Relaxed structures: SbBr3

Sheets with different numbers of (001) layers were taken from layered SbBr3, stacked as in the bulk. Each sheet stands free in vacuum, and its atoms and in-plane lattice relaxed.

SbBr3 (C2/m), relaxed in PBE+D3(BJ) (VASP):
{"group": "C2/m", "cell": {"a": 6.98, "b": 12.098, "c": 6.806, "beta": 109.69}, "sites": [["Br", "4i", 0.2421, 0, 0.2594], ["Br", "8j", 0.2476, 0.1698, 0.7462], ["Sb", "4g", 0, 0.1665, 0]]}

A sheet of SbBr3 (C2/m), 1 layer, relaxed in PBE+D3(BJ) (VASP):
8
Lattice="6.9912 -0.0022 0 -3.4938 6.0557 0 0 0 16.3266" pbc="T T F"
Br -0.548 0.95 6.513
Br 2.846 3.026 6.513
Br -0.547 5.104 6.513
Sb 1.748 1.009 8.163
Sb 1.749 5.045 8.163
Br 4.045 0.949 9.814
Br 0.651 3.027 9.814
Br -2.945 5.105 9.814

A sheet of SbBr3 (C2/m), 2 layers, relaxed in PBE+D3(BJ) (VASP):
16
Lattice="6.9858 -0.0009 0 -3.49 6.0491 0 0 0 22.7445" pbc="T T F"
Br -0.543 0.941 6.494
Br 2.847 3.017 6.504
Br -0.541 5.093 6.504
Sb 1.747 1.006 8.153
Sb 1.751 5.04 8.153
Br 4.054 0.969 9.783
Br 0.628 3.024 9.783
Br -2.938 5.093 9.81
Br -1.698 2.944 12.934
Br 1.785 1.018 12.961
Br 1.721 5.012 12.961
Sb 4.092 0.981 14.592
Sb 0.598 2.996 14.592
Br 2.89 2.943 16.24
Br -0.498 5.019 16.24
Br -0.604 1.047 16.25
